Relaxed structures: In2Si2O7

In In2Si2O7, a fraction x of the Si atoms was replaced by Ge. Every composition used one cell of 11 atoms with 2 of these sites, and the atoms and the lattice relaxed.

In2Si2O7 (C2/m), relaxed in LDA (VASP):
{"group": "C2/m", "cell": {"a": 6.573, "b": 8.577, "c": 4.701, "beta": 102.48}, "sites": [["In", "4g", 0, 0.307, 0], ["O", "2c", 0, 0, 0.5], ["O", "4i", 0.1062, 0.5, 0.2815], ["O", "8j", 0.2367, 0.1577, 0.219], ["Si", "4i", 0.2233, 0, 0.4106]]}

In2SiGeO7 (Cm), relaxed in LDA (VASP) (doubtful):
{"group": "Cm", "cell": {"a": 6.513, "b": 8.692, "c": 4.816, "beta": 101.66}, "sites": [["Ge", "2a", 0.2418, 0, 0.4058], ["In", "4b", 0.0036, 0.3061, 0.9997], ["O", "2a", 0.0813, 0.5, 0.3055], ["O", "2a", 0.3838, 0, 0.7535], ["O", "2a", 0.4822, 0.5, 0.4526], ["O", "4b", 0.2466, 0.1726, 0.219], ["O", "4b", 0.2676, 0.3455, 0.78], ["Si", "2a", 0.2753, 0.5, 0.5851]]}

In2Ge2O7 (C2/m), relaxed in LDA (VASP) (doubtful):
{"group": "C2/m", "cell": {"a": 6.589, "b": 8.783, "c": 4.926, "beta": 101.82}, "sites": [["Ge", "4i", 0.2384, 0, 0.4069], ["In", "4g", 0, 0.3064, 0], ["O", "2c", 0, 0, 0.5], ["O", "4i", 0.0854, 0.5, 0.2728], ["O", "8j", 0.2411, 0.1675, 0.2129]]}
